Relaxed structures: Y5Sb3

In Y5Sb3, every Sb atom was replaced by Pb or Bi. Each began in the structure of Y5Sb3, and the atoms and the lattice relaxed within its symmetry.

Y5Sb3 (P63/mcm), relaxed in PBEsol (GPAW):
{"group": "P6_3/mcm", "cell": {"a": 8.863, "c": 6.223}, "sites": [["Sb", "6g", 0, 0.3889, 0.75], ["Y", "4d", "1/3", "2/3", 0], ["Y", "6g", 0, 0.248, 0.25]]}

Y5Pb3 (P63/mcm), relaxed in PBEsol (GPAW):
{"group": "P6_3/mcm", "cell": {"a": 8.937, "c": 6.541}, "sites": [["Pb", "6g", 0, 0.3946, 0.75], ["Y", "4d", "1/3", "2/3", 0], ["Y", "6g", 0, 0.2383, 0.25]]}

Y5Bi3 (P63/mcm), held on the lattice of Y5Sb3, relaxed in PBEsol (GPAW):
{"group": "P6_3/mcm", "cell": {"a": 8.863, "c": 6.224}, "sites": [["Bi", "6g", 0, 0.3907, 0.75], ["Y", "4d", "1/3", "2/3", 0], ["Y", "6g", 0, 0.2439, 0.25]]}
